Relaxed structures: MgCdSSe

Biaxial strain was applied to MgCdSSe in the (0001) plane. Positive strain is tensile. Indices refer to the conventional cell of the ordered crystal (P3m1). The atoms and the rest of the lattice relaxed, so that the only stress is the imposed one.

MgCdSSe (P3m1), relaxed in AM05 (VASP):
{"group": "P3m1", "cell": {"a": 4.184, "c": 20.348}, "sites": [["Cd", "1a", 0, 0, 0.5039], ["Cd", "1c", "2/3", "1/3", 0.3399], ["Cd", "1c", "2/3", "1/3", 0.6687], ["Mg", "1a", 0, 0, 0.164], ["Mg", "1a", 0, 0, 0.8262], ["Mg", "1c", "2/3", "1/3", 0.9952], ["S", "1a", 0, 0, 0.629], ["S", "1c", "2/3", "1/3", 0.4646], ["S", "1c", "2/3", "1/3", 0.7936], ["Se", "1a", 0, 0, 0.2913], ["Se", "1a", 0, 0, 0.9532], ["Se", "1c", "2/3", "1/3", 0.1221]]}

MgCdSSe (P3m1), relaxed in LDA (CP2K):
{"group": "P3m1", "cell": {"a": 4.148, "c": 20.227}, "sites": [["Cd", "1a", 0, 0, 0.5037], ["Cd", "1c", "2/3", "1/3", 0.34], ["Cd", "1c", "2/3", "1/3", 0.6682], ["Mg", "1a", 0, 0, 0.165], ["Mg", "1a", 0, 0, 0.826], ["Mg", "1c", "2/3", "1/3", 0.9959], ["S", "1a", 0, 0, 0.6283], ["S", "1c", "2/3", "1/3", 0.4643], ["S", "1c", "2/3", "1/3", 0.7926], ["Se", "1a", 0, 0, 0.292], ["Se", "1a", 0, 0, 0.953], ["Se", "1c", "2/3", "1/3", 0.1226]]}

MgCdSSe (P3m1), +1% biaxial strain in the (0001) plane, relaxed in r2SCAN (our DFT code):
{"group": "P3m1", "cell": {"a": 4.23, "c": 20.203}, "sites": [["Cd", "1a", 0, 0, 0.5031], ["Cd", "1c", "2/3", "1/3", 0.3386], ["Cd", "1c", "2/3", "1/3", 0.6684], ["Mg", "1a", 0, 0, 0.1627], ["Mg", "1a", 0, 0, 0.8266], ["Mg", "1c", "2/3", "1/3", 0.9947], ["S", "1a", 0, 0, 0.6298], ["S", "1c", "2/3", "1/3", 0.4649], ["S", "1c", "2/3", "1/3", 0.795], ["Se", "1a", 0, 0, 0.2908], ["Se", "1a", 0, 0, 0.9544], ["Se", "1c", "2/3", "1/3", 0.1226]]}

MgCdSSe (P3m1), +1% biaxial strain in the (0001) plane, relaxed in PBEsol (our DFT code):
{"group": "P3m1", "cell": {"a": 4.208, "c": 20.064}, "sites": [["Cd", "1a", 0, 0, 0.5032], ["Cd", "1c", "2/3", "1/3", 0.3397], ["Cd", "1c", "2/3", "1/3", 0.6676], ["Mg", "1a", 0, 0, 0.1636], ["Mg", "1a", 0, 0, 0.825], ["Mg", "1c", "2/3", "1/3", 0.9944], ["S", "1a", 0, 0, 0.6297], ["S", "1c", "2/3", "1/3", 0.4658], ["S", "1c", "2/3", "1/3", 0.7939], ["Se", "1a", 0, 0, 0.2925], ["Se", "1a", 0, 0, 0.9535], ["Se", "1c", "2/3", "1/3", 0.1229]]}

MgCdSSe (P3m1), +1% biaxial strain in the (0001) plane, relaxed in AM05 (VASP):
{"group": "P3m1", "cell": {"a": 4.226, "c": 20.158}, "sites": [["Cd", "1a", 0, 0, 0.5032], ["Cd", "1c", "2/3", "1/3", 0.3391], ["Cd", "1c", "2/3", "1/3", 0.6681], ["Mg", "1a", 0, 0, 0.1632], ["Mg", "1a", 0, 0, 0.8256], ["Mg", "1c", "2/3", "1/3", 0.9944], ["S", "1a", 0, 0, 0.6298], ["S", "1c", "2/3", "1/3", 0.4653], ["S", "1c", "2/3", "1/3", 0.7943], ["Se", "1a", 0, 0, 0.2919], ["Se", "1a", 0, 0, 0.9539], ["Se", "1c", "2/3", "1/3", 0.1228]]}

MgCdSSe (P3m1), +1% biaxial strain in the (0001) plane, relaxed in LDA (CP2K):
{"group": "P3m1", "cell": {"a": 4.191, "c": 20.03}, "sites": [["Cd", "1a", 0, 0, 0.5032], ["Cd", "1c", "2/3", "1/3", 0.3397], ["Cd", "1c", "2/3", "1/3", 0.6674], ["Mg", "1a", 0, 0, 0.1649], ["Mg", "1a", 0, 0, 0.8244], ["Mg", "1c", "2/3", "1/3", 0.9945], ["S", "1a", 0, 0, 0.6293], ["S", "1c", "2/3", "1/3", 0.4656], ["S", "1c", "2/3", "1/3", 0.7931], ["Se", "1a", 0, 0, 0.2934], ["Se", "1a", 0, 0, 0.953], ["Se", "1c", "2/3", "1/3", 0.1232]]}

MgCdSSe (P3m1), +2% biaxial strain in the (0001) plane, relaxed in r2SCAN (our DFT code):
{"group": "P3m1", "cell": {"a": 4.271, "c": 20.009}, "sites": [["Cd", "1a", 0, 0, 0.5024], ["Cd", "1c", "2/3", "1/3", 0.3378], ["Cd", "1c", "2/3", "1/3", 0.6677], ["Mg", "1a", 0, 0, 0.162], ["Mg", "1a", 0, 0, 0.8259], ["Mg", "1c", "2/3", "1/3", 0.994], ["S", "1a", 0, 0, 0.6306], ["S", "1c", "2/3", "1/3", 0.4657], ["S", "1c", "2/3", "1/3", 0.7956], ["Se", "1a", 0, 0, 0.2916], ["Se", "1a", 0, 0, 0.9551], ["Se", "1c", "2/3", "1/3", 0.1233]]}

MgCdSSe (P3m1), +2% biaxial strain in the (0001) plane, relaxed in PBEsol (our DFT code):
{"group": "P3m1", "cell": {"a": 4.249, "c": 19.856}, "sites": [["Cd", "1a", 0, 0, 0.5025], ["Cd", "1c", "2/3", "1/3", 0.3388], ["Cd", "1c", "2/3", "1/3", 0.667], ["Mg", "1a", 0, 0, 0.1627], ["Mg", "1a", 0, 0, 0.8243], ["Mg", "1c", "2/3", "1/3", 0.9935], ["S", "1a", 0, 0, 0.6306], ["S", "1c", "2/3", "1/3", 0.4666], ["S", "1c", "2/3", "1/3", 0.7947], ["Se", "1a", 0, 0, 0.2932], ["Se", "1a", 0, 0, 0.9543], ["Se", "1c", "2/3", "1/3", 0.1236]]}

MgCdSSe (P3m1), +2% biaxial strain in the (0001) plane, relaxed in AM05 (VASP):
{"group": "P3m1", "cell": {"a": 4.268, "c": 19.965}, "sites": [["Cd", "1a", 0, 0, 0.5026], ["Cd", "1c", "2/3", "1/3", 0.3384], ["Cd", "1c", "2/3", "1/3", 0.6675], ["Mg", "1a", 0, 0, 0.1624], ["Mg", "1a", 0, 0, 0.8249], ["Mg", "1c", "2/3", "1/3", 0.9936], ["S", "1a", 0, 0, 0.6307], ["S", "1c", "2/3", "1/3", 0.4661], ["S", "1c", "2/3", "1/3", 0.7951], ["Se", "1a", 0, 0, 0.2926], ["Se", "1a", 0, 0, 0.9546], ["Se", "1c", "2/3", "1/3", 0.1234]]}

MgCdSSe (P3m1), +2% biaxial strain in the (0001) plane, relaxed in LDA (CP2K):
{"group": "P3m1", "cell": {"a": 4.232, "c": 19.826}, "sites": [["Cd", "1a", 0, 0, 0.5025], ["Cd", "1c", "2/3", "1/3", 0.3385], ["Cd", "1c", "2/3", "1/3", 0.667], ["Mg", "1a", 0, 0, 0.1631], ["Mg", "1a", 0, 0, 0.8243], ["Mg", "1c", "2/3", "1/3", 0.9941], ["S", "1a", 0, 0, 0.6303], ["S", "1c", "2/3", "1/3", 0.4662], ["S", "1c", "2/3", "1/3", 0.7943], ["Se", "1a", 0, 0, 0.2934], ["Se", "1a", 0, 0, 0.9542], ["Se", "1c", "2/3", "1/3", 0.1237]]}

MgCdSSe (P3m1), +3% biaxial strain in the (0001) plane, relaxed in r2SCAN (our DFT code):
{"group": "P3m1", "cell": {"a": 4.313, "c": 19.808}, "sites": [["Cd", "1a", 0, 0, 0.5017], ["Cd", "1c", "2/3", "1/3", 0.3371], ["Cd", "1c", "2/3", "1/3", 0.6669], ["Mg", "1a", 0, 0, 0.1613], ["Mg", "1a", 0, 0, 0.8252], ["Mg", "1c", "2/3", "1/3", 0.9932], ["S", "1a", 0, 0, 0.6314], ["S", "1c", "2/3", "1/3", 0.4666], ["S", "1c", "2/3", "1/3", 0.7962], ["Se", "1a", 0, 0, 0.2924], ["Se", "1a", 0, 0, 0.9558], ["Se", "1c", "2/3", "1/3", 0.124]]}

MgCdSSe (P3m1), +3% biaxial strain in the (0001) plane, relaxed in PBEsol (our DFT code):
{"group": "P3m1", "cell": {"a": 4.291, "c": 19.64}, "sites": [["Cd", "1a", 0, 0, 0.5018], ["Cd", "1c", "2/3", "1/3", 0.338], ["Cd", "1c", "2/3", "1/3", 0.6663], ["Mg", "1a", 0, 0, 0.1617], ["Mg", "1a", 0, 0, 0.8235], ["Mg", "1c", "2/3", "1/3", 0.9926], ["S", "1a", 0, 0, 0.6316], ["S", "1c", "2/3", "1/3", 0.4675], ["S", "1c", "2/3", "1/3", 0.7955], ["Se", "1a", 0, 0, 0.2939], ["Se", "1a", 0, 0, 0.9551], ["Se", "1c", "2/3", "1/3", 0.1242]]}

MgCdSSe (P3m1), +3% biaxial strain in the (0001) plane, relaxed in AM05 (VASP):
{"group": "P3m1", "cell": {"a": 4.31, "c": 19.762}, "sites": [["Cd", "1a", 0, 0, 0.502], ["Cd", "1c", "2/3", "1/3", 0.3375], ["Cd", "1c", "2/3", "1/3", 0.6669], ["Mg", "1a", 0, 0, 0.1615], ["Mg", "1a", 0, 0, 0.8243], ["Mg", "1c", "2/3", "1/3", 0.9928], ["S", "1a", 0, 0, 0.6316], ["S", "1c", "2/3", "1/3", 0.4669], ["S", "1c", "2/3", "1/3", 0.7959], ["Se", "1a", 0, 0, 0.2932], ["Se", "1a", 0, 0, 0.9553], ["Se", "1c", "2/3", "1/3", 0.124]]}

MgCdSSe (P3m1), +3% biaxial strain in the (0001) plane, relaxed in LDA (CP2K):
{"group": "P3m1", "cell": {"a": 4.274, "c": 19.614}, "sites": [["Cd", "1a", 0, 0, 0.502], ["Cd", "1c", "2/3", "1/3", 0.3379], ["Cd", "1c", "2/3", "1/3", 0.6664], ["Mg", "1a", 0, 0, 0.1625], ["Mg", "1a", 0, 0, 0.8234], ["Mg", "1c", "2/3", "1/3", 0.9925], ["S", "1a", 0, 0, 0.6314], ["S", "1c", "2/3", "1/3", 0.4673], ["S", "1c", "2/3", "1/3", 0.7951], ["Se", "1a", 0, 0, 0.2945], ["Se", "1a", 0, 0, 0.9546], ["Se", "1c", "2/3", "1/3", 0.1241]]}

MgCdSSe (P3m1), +3% biaxial strain in the (0001) plane, other dimensions held, relaxed in r2SCAN (our DFT code):
{"group": "P3m1", "cell": {"a": 4.313, "c": 20.394}, "sites": [["Cd", "1a", 0, 0, 0.5027], ["Cd", "1c", "2/3", "1/3", 0.3383], ["Cd", "1c", "2/3", "1/3", 0.6676], ["Mg", "1a", 0, 0, 0.163], ["Mg", "1a", 0, 0, 0.8262], ["Mg", "1c", "2/3", "1/3", 0.9946], ["S", "1a", 0, 0, 0.6298], ["S", "1c", "2/3", "1/3", 0.4651], ["S", "1c", "2/3", "1/3", 0.7945], ["Se", "1a", 0, 0, 0.2919], ["Se", "1a", 0, 0, 0.9547], ["Se", "1c", "2/3", "1/3", 0.1232]]}

MgCdSSe (P3m1), +3% biaxial strain in the (0001) plane, other dimensions held, relaxed in PBEsol (our DFT code):
{"group": "P3m1", "cell": {"a": 4.291, "c": 20.263}, "sites": [["Cd", "1a", 0, 0, 0.5028], ["Cd", "1c", "2/3", "1/3", 0.3395], ["Cd", "1c", "2/3", "1/3", 0.6669], ["Mg", "1a", 0, 0, 0.1639], ["Mg", "1a", 0, 0, 0.8247], ["Mg", "1c", "2/3", "1/3", 0.9942], ["S", "1a", 0, 0, 0.6296], ["S", "1c", "2/3", "1/3", 0.466], ["S", "1c", "2/3", "1/3", 0.7933], ["Se", "1a", 0, 0, 0.2935], ["Se", "1a", 0, 0, 0.9538], ["Se", "1c", "2/3", "1/3", 0.1235]]}

MgCdSSe (P3m1), +3% biaxial strain in the (0001) plane, other dimensions held, relaxed in AM05 (VASP):
{"group": "P3m1", "cell": {"a": 4.31, "c": 20.347}, "sites": [["Cd", "1a", 0, 0, 0.5028], ["Cd", "1c", "2/3", "1/3", 0.3388], ["Cd", "1c", "2/3", "1/3", 0.6674], ["Mg", "1a", 0, 0, 0.1634], ["Mg", "1a", 0, 0, 0.8253], ["Mg", "1c", "2/3", "1/3", 0.9943], ["S", "1a", 0, 0, 0.6298], ["S", "1c", "2/3", "1/3", 0.4655], ["S", "1c", "2/3", "1/3", 0.7939], ["Se", "1a", 0, 0, 0.2929], ["Se", "1a", 0, 0, 0.9542], ["Se", "1c", "2/3", "1/3", 0.1233]]}

MgCdSSe (P3m1), +3% biaxial strain in the (0001) plane, other dimensions held, relaxed in LDA (CP2K):
{"group": "P3m1", "cell": {"a": 4.274, "c": 20.223}, "sites": [["Cd", "1a", 0, 0, 0.5028], ["Cd", "1c", "2/3", "1/3", 0.3394], ["Cd", "1c", "2/3", "1/3", "2/3"], ["Mg", "1a", 0, 0, 0.1648], ["Mg", "1a", 0, 0, 0.8243], ["Mg", "1c", "2/3", "1/3", 0.9946], ["S", "1a", 0, 0, 0.6293], ["S", "1c", "2/3", "1/3", 0.4658], ["S", "1c", "2/3", "1/3", 0.7926], ["Se", "1a", 0, 0, 0.2943], ["Se", "1a", 0, 0, 0.9535], ["Se", "1c", "2/3", "1/3", 0.1238]]}
